Relaxed structures: Ba6Ca2Ru4O17Cl

A second Cl atom was put on O sites at different distances from the first, in Cl-doped Ba3CaRu2O9. All runs used one cell of 30 atoms, in which the atoms and the lattice relaxed.

Ba6Ca2Ru4O17Cl (C2/m), relaxed in r2SCAN:
{"group": "C2/m", "cell": {"a": 10.383, "b": 5.785, "c": 14.407, "beta": 92.21}, "sites": [["Ba", "2a", 0, 0, 0], ["Ba", "2c", 0, 0, 0.5], ["Ba", "4i", 0.1639, 0.5, 0.1856], ["Ba", "4i", 0.1698, 0.5, 0.6621], ["Ca", "4i", 0.0117, 0, 0.7455], ["Cl", "2b", 0, 0.5, 0], ["O", "2d", 0, 0.5, 0.5], ["O", "4e", 0.25, 0.25, 0], ["O", "4f", 0.25, 0.25, 0.5], ["O", "4i", 0.1529, 0, 0.1569], ["O", "4i", 0.1837, 0, 0.6532], ["O", "8j", 0.0884, 0.2689, 0.3455], ["O", "8j", 0.1156, 0.2708, 0.8356], ["Ru", "4i", 0.1671, 0.5, 0.4247], ["Ru", "4i", 0.1971, 0.5, 0.9132]]}

Ba6Ca2Ru4O17Cl (C2/m), relaxed in PBEsol:
{"group": "C2/m", "cell": {"a": 10.291, "b": 5.745, "c": 14.288, "beta": 92.05}, "sites": [["Ba", "2a", 0, 0, 0], ["Ba", "2c", 0, 0, 0.5], ["Ba", "4i", 0.1636, 0.5, 0.186], ["Ba", "4i", 0.1707, 0.5, 0.6627], ["Ca", "4i", 0.0121, 0, 0.7455], ["Cl", "2b", 0, 0.5, 0], ["O", "2d", 0, 0.5, 0.5], ["O", "4e", 0.25, 0.25, 0], ["O", "4f", 0.25, 0.25, 0.5], ["O", "4i", 0.152, 0, 0.157], ["O", "4i", 0.1839, 0, 0.6533], ["O", "8j", 0.0876, 0.2681, 0.3453], ["O", "8j", 0.1159, 0.2702, 0.8351], ["Ru", "4i", 0.1664, 0.5, 0.4251], ["Ru", "4i", 0.1967, 0.5, 0.9137]]}

Ba3CaRu2O8Cl (C2/m), close pair, relaxed in r2SCAN:
{"group": "C2/m", "cell": {"a": 10.247, "b": 6.001, "c": 14.748, "beta": 94.65}, "sites": [["Ba", "2a", 0, 0, 0], ["Ba", "2c", 0, 0, 0.5], ["Ba", "4i", 0.1516, 0.5, 0.343], ["Ba", "4i", 0.1913, 0.5, 0.803], ["Ca", "4i", 0.0249, 0, 0.7404], ["Cl", "4e", 0.25, 0.25, 0], ["O", "2b", 0, 0.5, 0], ["O", "2d", 0, 0.5, 0.5], ["O", "4f", 0.25, 0.25, 0.5], ["O", "4i", 0.1682, 0, 0.3489], ["O", "4i", 0.2264, 0, 0.8196], ["O", "8j", 0.0434, 0.2657, 0.1662], ["O", "8j", 0.1029, 0.272, 0.6496], ["Ru", "4i", 0.1222, 0.5, 0.1011], ["Ru", "4i", 0.1716, 0.5, 0.573]]}

Ba3CaRu2O8Cl (C2/m), close pair, relaxed in PBEsol:
{"group": "C2/m", "cell": {"a": 10.177, "b": 5.936, "c": 14.612, "beta": 94.26}, "sites": [["Ba", "2a", 0, 0, 0], ["Ba", "2c", 0, 0, 0.5], ["Ba", "4i", 0.1511, 0.5, 0.3425], ["Ba", "4i", 0.1911, 0.5, 0.8026], ["Ca", "4i", 0.0244, 0, 0.7403], ["Cl", "4e", 0.25, 0.25, 0], ["O", "2b", 0, 0.5, 0], ["O", "2d", 0, 0.5, 0.5], ["O", "4f", 0.25, 0.25, 0.5], ["O", "4i", 0.1673, 0, 0.3485], ["O", "4i", 0.225, 0, 0.8196], ["O", "8j", 0.0447, 0.2649, 0.166], ["O", "8j", 0.1028, 0.2713, 0.6498], ["Ru", "4i", 0.1239, 0.5, 0.1], ["Ru", "4i", 0.1723, 0.5, 0.5726]]}

Ba3CaRu2O8Cl (Cm), middle pair, relaxed in r2SCAN:
{"group": "Cm", "cell": {"a": 10.379, "b": 5.813, "c": 14.878, "beta": 94.19}, "sites": [["Ba", "2a", 0.0085, 0, 0.4963], ["Ba", "2a", 0.1547, 0.5, 0.1835], ["Ba", "2a", 0.1834, 0.5, 0.6444], ["Ba", "2a", 0.3308, 0, 0.3367], ["Ba", "2a", 0.3683, 0, 0.7904], ["Ba", "2a", 0.4853, 0.5, 0.0293], ["Ca", "2a", 0.043, 0, 0.7371], ["Ca", "2a", 0.4863, 0.5, 0.2599], ["Cl", "2a", 0.3458, 0.5, 0.8466], ["Cl", "2a", 0.4551, 0, 0.9832], ["O", "2a", 0.0115, 0.5, 0.4968], ["O", "2a", 0.1574, 0, 0.1741], ["O", "2a", 0.2009, 0, 0.645], ["O", "2a", 0.3148, 0.5, 0.3438], ["O", "4b", 0.0878, 0.27, 0.3465], ["O", "4b", 0.1046, 0.273, 0.8392], ["O", "4b", 0.2136, 0.2535, 0.0195], ["O", "4b", 0.2612, 0.2502, 0.4948], ["O", "4b", 0.3904, 0.2296, 0.1648], ["O", "4b", 0.4314, 0.2348, 0.6465], ["Ru", "2a", 0.1632, 0.5, 0.9265], ["Ru", "2a", 0.1721, 0.5, 0.421], ["Ru", "2a", 0.2927, 0, 0.0952], ["Ru", "2a", 0.3483, 0, 0.5677]]}

Ba3CaRu2O8Cl (Cm), middle pair, relaxed in PBEsol:
{"group": "Cm", "cell": {"a": 10.27, "b": 5.769, "c": 14.782, "beta": 94.12}, "sites": [["Ba", "2a", 0.0092, 0, 0.4961], ["Ba", "2a", 0.1542, 0.5, 0.1839], ["Ba", "2a", 0.186, 0.5, 0.6432], ["Ba", "2a", 0.3301, 0, 0.3362], ["Ba", "2a", 0.3721, 0, 0.7892], ["Ba", "2a", 0.4856, 0.5, 0.0288], ["Ca", "2a", 0.0444, 0, 0.7376], ["Ca", "2a", 0.4861, 0.5, 0.2596], ["Cl", "2a", 0.343, 0.5, 0.8469], ["Cl", "2a", 0.4508, 0, 0.982], ["O", "2a", 0.0124, 0.5, 0.4968], ["O", "2a", 0.1573, 0, 0.1747], ["O", "2a", 0.2023, 0, 0.645], ["O", "2a", 0.3145, 0.5, 0.3431], ["O", "4b", 0.0869, 0.2692, 0.3463], ["O", "4b", 0.1019, 0.2721, 0.8405], ["O", "4b", 0.2119, 0.2542, 0.0203], ["O", "4b", 0.262, 0.2502, 0.4946], ["O", "4b", 0.3914, 0.2301, 0.1647], ["O", "4b", 0.4336, 0.2361, 0.6463], ["Ru", "2a", 0.1614, 0.5, 0.9283], ["Ru", "2a", 0.1718, 0.5, 0.4211], ["Ru", "2a", 0.2933, 0, 0.0949], ["Ru", "2a", 0.3499, 0, 0.5672]]}

Ba3CaRu2O8Cl (P1), far pair, relaxed in r2SCAN:
30
Lattice="5.8683 -0.0902 0.106 -3.0129 5.3139 -0.0003 0.2606 0.1516 14.5513" pbc="T T T"
O -1.543 2.747 0.038
Ru 2.862 2.092 1.296
O 1.488 1.209 2.282
O 2.749 3.701 2.319
Ba 0.009 3.461 2.369
O 4.159 1.332 2.549
Ca 5.662 0.205 3.67
Cl -1.277 4.492 4.916
Ba 2.897 1.927 4.958
O 0.173 1.941 5.11
O 1.555 4.281 5.254
Ru 0.247 3.438 6.37
O -1.264 2.63 7.344
O 1.668 2.546 7.376
Ba 5.97 0.013 7.528
O 0.177 5.218 7.472
Ru 3.147 1.744 8.5
O 1.803 0.974 9.625
O 3.102 3.368 9.603
O 4.496 0.985 9.683
Ba 0.114 3.574 9.747
Ca 3.038 5.213 10.982
Ba 3.075 1.857 11.919
O 1.431 4.104 12.168
O -1.253 4.222 12.204
O 0.073 1.742 12.311
Ru 0.113 3.36 13.311
Ba -2.635 5.435 14.446
Cl 3.331 0.193 14.52
O 1.636 2.775 14.535

Ba3CaRu2O8Cl (P1), far pair, relaxed in PBEsol:
30
Lattice="5.8276 -0.0718 0.0671 -2.9763 5.2496 0.0032 0.1645 0.1065 14.4166" pbc="T T T"
O -1.516 2.751 0.079
Ru 2.79 2.065 1.251
O 1.397 1.171 2.227
Ba -0.044 3.421 2.321
O 2.665 3.659 2.288
O 4.056 1.32 2.503
Ca 5.569 0.218 3.605
Ba 2.841 1.972 4.869
Cl -1.256 4.484 4.864
O 0.133 1.951 5.018
O 1.556 4.251 5.225
Ru 0.211 3.401 6.307
O -1.318 2.567 7.249
O 1.593 2.466 7.292
Ba 5.881 0.016 7.419
O 0.137 5.122 7.413
Ru 3.066 1.684 8.386
O 1.735 0.922 9.54
O 3.035 3.303 9.472
O 4.426 0.956 9.562
Ba 0.064 3.482 9.651
Ca 2.975 5.121 10.85
Ba 3.015 1.798 11.768
O 1.39 3.992 12.004
O -1.279 4.139 12.106
O 0.006 1.668 12.211
Ru 0.074 3.286 13.193
Cl 3.287 0.176 14.344
Ba -2.633 5.306 14.327
O 1.545 2.702 14.377

Ba3CaRu2O9 (P-3m1), spin-polarized, relaxed in r2SCAN:
{"group": "P-3m1", "cell": {"a": 5.828, "c": 7.187}, "sites": [["Ba", "1a", 0, 0, 0], ["Ba", "2d", "1/3", "2/3", 0.6751], ["Ca", "1b", 0, 0, 0.5], ["O", "3e", 0, 0.5, 0], ["O", "6i", 0.179, 0.358, 0.3131], ["Ru", "2d", "1/3", "2/3", 0.1653]]}

Ba3CaRu2O9 (P-3m1), spin-polarized, relaxed in PBEsol (doubtful):
{"group": "P-3m1", "cell": {"a": 5.745, "c": 7.069}, "sites": [["Ba", "1a", 0, 0, 0], ["Ba", "2d", "1/3", "2/3", 0.6621], ["Ca", "1b", 0, 0, 0.5], ["O", "3e", 0, 0.5, 0], ["O", "6i", 0.1792, 0.3583, 0.3124], ["Ru", "2d", "1/3", "2/3", 0.1535]]}
